Relaxed structures: BaSrZr2O6

In BaSrZr2O6, every Sr atom was replaced by Ca or Pb. Each began in the structure of BaSrZr2O6, and the atoms and the lattice relaxed within its symmetry.

BaCaZr2O6 (P4/mmm), held on the lattice of BaSrZr2O6, relaxed in PBE (VASP):
{"group": "P4/mmm", "cell": {"a": 4.205, "c": 8.41}, "sites": [["Ba", "1c", 0.5, 0.5, 0], ["Ca", "1d", 0.5, 0.5, 0.5], ["O", "1a", 0, 0, 0], ["O", "1b", 0, 0, 0.5], ["O", "4i", 0, 0.5, 0.2609], ["Zr", "2g", 0, 0, 0.2559]]}
